Relaxed structures: AgAs2

The crystal structure of AgAs2 was changed from Pnnm to I4/mcm, I4/mmm or pyrite. The composition was held, and the atoms and the lattice relaxed within each structure's symmetry.

AgAs2 (I4/mmm), unstable to distortion according to a learned potential, relaxed in PBE (VASP):
{"group": "I4/mmm", "cell": {"a": 4.013, "c": 7.966}, "sites": [["Ag", "2a", 0, 0, 0], ["As", "4d", 0, 0.5, 0.25]]}

AgAs2 (Pa-3), relaxed in PBE (VASP):
{"group": "Pa-3", "cell": {"a": 6.336}, "sites": [["Ag", "4a", 0, 0, 0], ["As", "8c", 0.1115, 0.6115, 0.8885]]}
